Relaxed structures: Ge3Si5

In Ge3Si5, one Ge atom in 12 (site 3 of 3) was replaced by Al, Ga or As. All runs used one cell of 32 atoms, in which the atoms and the lattice relaxed.

Ge3Si5 (P3m1), relaxed in PBE (GPAW):
{"group": "P3m1", "cell": {"a": 3.929, "c": 12.962}, "sites": [["Ge", "1a", 0, 0, 0.2195], ["Ge", "1a", 0, 0, 0.7149], ["Ge", "1c", "2/3", "1/3", 0.7841], ["Si", "1a", 0, 0, 0.0309], ["Si", "1a", 0, 0, 0.5268], ["Si", "1c", "2/3", "1/3", 0.2839], ["Si", "1c", "2/3", "1/3", 0.4677], ["Si", "1c", "2/3", "1/3", 0.9722]]}

Al substituting for Ge (site 3 of 3) in Ge3Si5 (P3m1), 1 in 12, relaxed in PBE (GPAW):
{"group": "P3m1", "cell": {"a": 7.847, "c": 13.04}, "sites": [["Al", "1a", 0, 0, 0.7836], ["Ge", "1a", 0, 0, 0.2865], ["Ge", "1b", "1/3", "2/3", 0.2128], ["Ge", "3d", 0.0015, 0.5008, 0.2868], ["Ge", "3d", 0.3349, 0.1675, 0.2152], ["Ge", "3d", 0.5017, 0.0034, 0.7799], ["Si", "1a", 0, 0, 0.4734], ["Si", "1a", 0, 0, 0.9711], ["Si", "1b", "1/3", "2/3", 0.0256], ["Si", "1b", "1/3", "2/3", 0.5343], ["Si", "1b", "1/3", "2/3", 0.7173], ["Si", "3d", 0.001, 0.5005, 0.473], ["Si", "3d", 0.3324, 0.1662, 0.7142], ["Si", "3d", 0.3327, 0.1663, 0.0289], ["Si", "3d", 0.335, 0.1675, 0.5326], ["Si", "3d", 0.5007, 0.0014, 0.968]]}

Ga substituting for Ge (site 3 of 3) in Ge3Si5 (P3m1), 1 in 12, relaxed in PBE (GPAW):
{"group": "P3m1", "cell": {"a": 7.843, "c": 13.023}, "sites": [["Ga", "1a", 0, 0, 0.7833], ["Ge", "1a", 0, 0, 0.2866], ["Ge", "1b", "1/3", "2/3", 0.2131], ["Ge", "3d", 0.0012, 0.5006, 0.2867], ["Ge", "3d", 0.3346, 0.1673, 0.215], ["Ge", "3d", 0.5016, 0.0032, 0.7798], ["Si", "1a", 0, 0, 0.4736], ["Si", "1a", 0, 0, 0.9696], ["Si", "1b", "1/3", "2/3", 0.0258], ["Si", "1b", "1/3", "2/3", 0.534], ["Si", "1b", "1/3", "2/3", 0.7172], ["Si", "3d", 0.0007, 0.5003, 0.4732], ["Si", "3d", 0.3312, 0.1656, 0.7149], ["Si", "3d", 0.3324, 0.1662, 0.0284], ["Si", "3d", 0.3347, 0.1674, 0.533], ["Si", "3d", 0.5006, 0.0012, 0.968]]}

As substituting for Ge (site 3 of 3) in Ge3Si5 (P3m1), 1 in 12, relaxed in PBE (GPAW):
{"group": "P3m1", "cell": {"a": 7.871, "c": 12.927}, "sites": [["As", "1a", 0, 0, 0.7785], ["Ge", "1a", 0, 0, 0.2859], ["Ge", "1b", "1/3", "2/3", 0.2169], ["Ge", "3d", 0.003, 0.5015, 0.7817], ["Ge", "3d", 0.3323, 0.1662, 0.2158], ["Ge", "3d", 0.5002, 0.0004, 0.2849], ["Si", "1a", 0, 0, 0.4747], ["Si", "1a", 0, 0, 0.9697], ["Si", "1b", "1/3", "2/3", 0.0284], ["Si", "1b", "1/3", "2/3", 0.531], ["Si", "1b", "1/3", "2/3", 0.7146], ["Si", "3d", 0.0009, 0.5005, 0.9698], ["Si", "3d", 0.3337, 0.1668, 0.5321], ["Si", "3d", 0.3338, 0.1669, 0.0264], ["Si", "3d", 0.3408, 0.1704, 0.7156], ["Si", "3d", 0.5001, 0.0003, 0.4737]]}
